Relaxed structures: Y3Sb2Te

In Y3Sb2Te, every Y atom was replaced by Sc or La. Each began in the structure of Y3Sb2Te, and the atoms and the lattice relaxed within its symmetry.

Y3Sb2Te (P-3m1), relaxed in SG4 (VASP):
{"group": "P-3m1", "cell": {"a": 4.321, "c": 10.548}, "sites": [["Sb", "2d", "1/3", "2/3", 0.834], ["Te", "1b", 0, 0, 0.5], ["Y", "1a", 0, 0, 0], ["Y", "2d", "1/3", "2/3", 0.3253]]}

Y3Sb2Te (P-3m1), relaxed in LDA (Quantum ESPRESSO):
{"group": "P-3m1", "cell": {"a": 4.284, "c": 10.458}, "sites": [["Sb", "2d", "1/3", "2/3", 0.8339], ["Te", "1b", 0, 0, 0.5], ["Y", "1a", 0, 0, 0], ["Y", "2d", "1/3", "2/3", 0.3257]]}

Y3Sb2Te (P-3m1), relaxed in r2SCAN+SOC (our DFT code):
{"group": "P-3m1", "cell": {"a": 4.385, "c": 10.729}, "sites": [["Sb", "2d", "1/3", "2/3", 0.8339], ["Te", "1b", 0, 0, 0.5], ["Y", "1a", 0, 0, 0], ["Y", "2d", "1/3", "2/3", 0.3225]]}

Y3Sb2Te (P-3m1), relaxed in HSE12 (our DFT code):
{"group": "P-3m1", "cell": {"a": 4.365, "c": 10.7}, "sites": [["Sb", "2d", "1/3", "2/3", 0.8339], ["Te", "1b", 0, 0, 0.5], ["Y", "1a", 0, 0, 0], ["Y", "2d", "1/3", "2/3", 0.323]]}

Sc3Sb2Te (P-3m1), relaxed in SG4 (VASP):
{"group": "P-3m1", "cell": {"a": 4.105, "c": 10.045}, "sites": [["Sb", "2d", "1/3", "2/3", 0.8348], ["Sc", "1a", 0, 0, 0], ["Sc", "2d", "1/3", "2/3", 0.3253], ["Te", "1b", 0, 0, 0.5]]}

Sc3Sb2Te (P-3m1), relaxed in r2SCAN+SOC (our DFT code):
{"group": "P-3m1", "cell": {"a": 4.163, "c": 10.2}, "sites": [["Sb", "2d", "1/3", "2/3", 0.8347], ["Sc", "1a", 0, 0, 0], ["Sc", "2d", "1/3", "2/3", 0.322], ["Te", "1b", 0, 0, 0.5]]}

La3Sb2Te (P-3m1), relaxed in SG4 (VASP):
{"group": "P-3m1", "cell": {"a": 4.548, "c": 11.082}, "sites": [["La", "1a", 0, 0, 0], ["La", "2d", "1/3", "2/3", 0.328], ["Sb", "2d", "1/3", "2/3", 0.8327], ["Te", "1b", 0, 0, 0.5]]}

La3Sb2Te (P-3m1), relaxed in LDA (Quantum ESPRESSO):
{"group": "P-3m1", "cell": {"a": 4.521, "c": 11.023}, "sites": [["La", "1a", 0, 0, 0], ["La", "2d", "1/3", "2/3", 0.328], ["Sb", "2d", "1/3", "2/3", 0.8327], ["Te", "1b", 0, 0, 0.5]]}

La3Sb2Te (P-3m1), relaxed in r2SCAN+SOC (our DFT code):
{"group": "P-3m1", "cell": {"a": 4.628, "c": 11.317}, "sites": [["La", "1a", 0, 0, 0], ["La", "2d", "1/3", "2/3", 0.3255], ["Sb", "2d", "1/3", "2/3", 0.8326], ["Te", "1b", 0, 0, 0.5]]}

La3Sb2Te (P-3m1), relaxed in HSE12 (our DFT code):
{"group": "P-3m1", "cell": {"a": 4.603, "c": 11.288}, "sites": [["La", "1a", 0, 0, 0], ["La", "2d", "1/3", "2/3", 0.3247], ["Sb", "2d", "1/3", "2/3", 0.8327], ["Te", "1b", 0, 0, 0.5]]}

La3Sb2Te (P-3m1), held on the lattice of Y3Sb2Te, relaxed in r2SCAN (our DFT code):
{"group": "P-3m1", "cell": {"a": 4.386, "c": 10.731}, "sites": [["La", "1a", 0, 0, 0], ["La", "2d", "1/3", "2/3", 0.3292], ["Sb", "2d", "1/3", "2/3", 0.8327], ["Te", "1b", 0, 0, 0.5]]}

La3Sb2Te (P-3m1), held on the lattice of Y3Sb2Te, relaxed in PBEsol (our DFT code):
{"group": "P-3m1", "cell": {"a": 4.325, "c": 10.563}, "sites": [["La", "1a", 0, 0, 0], ["La", "2d", "1/3", "2/3", 0.3303], ["Sb", "2d", "1/3", "2/3", 0.8329], ["Te", "1b", 0, 0, 0.5]]}

La3Sb2Te (P-3m1), held on the lattice of Y3Sb2Te, relaxed in SG4 (VASP):
{"group": "P-3m1", "cell": {"a": 4.321, "c": 10.548}, "sites": [["La", "1a", 0, 0, 0], ["La", "2d", "1/3", "2/3", 0.3306], ["Sb", "2d", "1/3", "2/3", 0.833], ["Te", "1b", 0, 0, 0.5]]}

La3Sb2Te (P-3m1), held on the lattice of Y3Sb2Te, relaxed in r2SCAN+SOC (our DFT code):
{"group": "P-3m1", "cell": {"a": 4.385, "c": 10.729}, "sites": [["La", "1a", 0, 0, 0], ["La", "2d", "1/3", "2/3", 0.3291], ["Sb", "2d", "1/3", "2/3", 0.8327], ["Te", "1b", 0, 0, 0.5]]}

La3Sb2Te (P-3m1), held on the lattice of Y3Sb2Te, relaxed in HSE12 (our DFT code):
{"group": "P-3m1", "cell": {"a": 4.365, "c": 10.699}, "sites": [["La", "1a", 0, 0, 0], ["La", "2d", "1/3", "2/3", 0.3289], ["Sb", "2d", "1/3", "2/3", 0.8329], ["Te", "1b", 0, 0, 0.5]]}

La3Sb2Te (P-3m1), held on the lattice of Y3Sb2Te, relaxed in HSE06 (our DFT code):
{"group": "P-3m1", "cell": {"a": 4.367, "c": 10.701}, "sites": [["La", "1a", 0, 0, 0], ["La", "2d", "1/3", "2/3", 0.3291], ["Sb", "2d", "1/3", "2/3", 0.8329], ["Te", "1b", 0, 0, 0.5]]}

La3Sb2Te (P-3m1), held on the lattice of Y3Sb2Te, relaxed in LDA (CP2K):
{"group": "P-3m1", "cell": {"a": 4.284, "c": 10.466}, "sites": [["La", "1a", 0, 0, 0], ["La", "2d", "1/3", "2/3", 0.3296], ["Sb", "2d", "1/3", "2/3", 0.8334], ["Te", "1b", 0, 0, 0.5]]}
